Orthorhombic SnAlGe2 from first principles

SnAlGe2 was derived from SnSiGe2 (Pmm2; itself made from Sn by substitution) by replacing Si by As, then replacing As by Al.

Method
PBEsol: plane-wave DFT (VASP), gave the structure
MACE-MPA-0: machine-learned potential, relaxed for itself

Computing times, on virtual CPUs of a shared server
Method | k-points | One run
PBEsol (VASP) | 7×7×13 | 3.3 min on 1 CPU
r2SCAN (VASP) | 7×7×13 | 4.1 min on 1 CPU
MACE-MPA-0 | n/a | under 1 s on 1 CPU
One run is the wall time to compute the 4-atom cell from scratch, at fixed geometry with those k-points, plus any analysis of its bands, orbitals and charges, which differs between methods.

A machine-learned potential finds that this structure, once disturbed, distorts and gains at least 12 meV per atom. The density of states is a broadened average over interpolated bands, and can be 20% or more from the value at the Fermi level itself. The Fermi velocity is from interpolated bands, which at times puts it 10 to 20% too low.

Properties
Property | Method and value
Formation energy (eV/atom) | PBEsol gives 0.153, MACE-MPA-0 gives 0.184
Volume per atom (Å³) | PBEsol gives 20.28, MACE-MPA-0 gives 21.29
Bulk modulus (GPa) | MACE-MPA-0 gives 64
Density of states at E_F (states/eV per atom) | PBEsol gives 0.40
Mean Fermi velocity (10⁵ m/s) | PBEsol gives 9.5

It has no band gap in PBEsol, and the states at the Fermi level are mainly Ge p and Sn p.

Stability
At 0 K, MACE-MPA-0 finds it unstable, with imaginary vibration in a supercell of 64 atoms (down to 47i cm⁻¹). In PBEsol it is unstable against its elements.

Structure
data_SnAlGe2
_symmetry_space_group_name_H-M 'Pmm2'
_symmetry_Int_Tables_number 25
_cell_length_a 4.951
_cell_length_b 5.471
_cell_length_c 2.994
_cell_angle_alpha 90
_cell_angle_beta 90
_cell_angle_gamma 90
loop_
_atom_site_label
_atom_site_fract_x
_atom_site_fract_y
_atom_site_fract_z
Al1 0.5 0 0.3951
Ge1 0 0.5 0.793
Ge2 0.5 0.5 0.4011
Sn1 0 0 0.9109